Rb2SnGePAs (P3m1)

Rb2SnGePAs was built from Rb2Sn2PAs (P3m1) by making a 1 + 1 superlattice of Sn and Ge (0001) planes.

r2SCAN: meta-GGA DFT (VASP), gave the structure
HSE06: hybrid DFT (VASP), at the r2SCAN geometry
PBEsol: plane-wave DFT (GPAW), relaxed for itself

Computing times, on virtual CPUs of a shared Intel Xeon server
Method | k-points | One run
r2SCAN (VASP) | 7×7×2 | not given
r2SCAN (GPAW) | 7×7×2 | 2.2 min on 2 CPUs
PBEsol (GPAW) | 7×7×2 | 40 s on 2 CPUs
MS2 (GPAW) | 7×7×2 | 2.2 min on 2 CPUs
PBE0 (VASP) | 4×4×1 | not given
HSE06 (VASP) | 4×4×1 | not given
One run is the wall time to compute the 6-atom cell from scratch, at fixed geometry with those k-points, plus any analysis of its bands, orbitals and charges, which differs between methods.

The formation energy's elemental references include orthorhombic P. A review of the runs doubts the band gap from PBE0 (VASP), as the step to a band edge, which was taken from another method's bands, may not hold here.

Band gap (eV): r2SCAN gives 0.42, HSE06 gives 0.72, PBEsol gives 0.26
Formation energy (eV/atom): r2SCAN gives −0.373, PBEsol gives −0.298
Volume per atom (Å³): r2SCAN gives 30.35, PBEsol gives 29.53
Bulk modulus (GPa): r2SCAN gives 32, PBEsol gives 31
Harmonic-mean electron mass (m_e): r2SCAN gives 0.217
Harmonic-mean hole mass (m_e): r2SCAN gives 0.41

In r2SCAN the gap is indirect. PBE0 typically makes a semiconductor's gap 0.5 eV too wide. The hybrid PBE0 in the program VASP disagrees on the band gap, giving 1.14 eV. MS1 in the program VASP has no result, as its relaxation didn't settle in 14 steps.

At 0 K, PBEsol finds no imaginary vibration at the zone centre.

The crystal is trigonal (P3m1). Its primitive cell in extended XYZ format, in Å:
6
Lattice="4.0011 0 0 -2.0005 3.465 0 0 0 13.1327" pbc="T T T"
P 0 2.31 2.489
As 0 0 8.805
Rb 0 0 0.054
Rb 0 2.31 6.304
Ge 2.001 1.155 3.565
Sn 2.001 1.155 10.159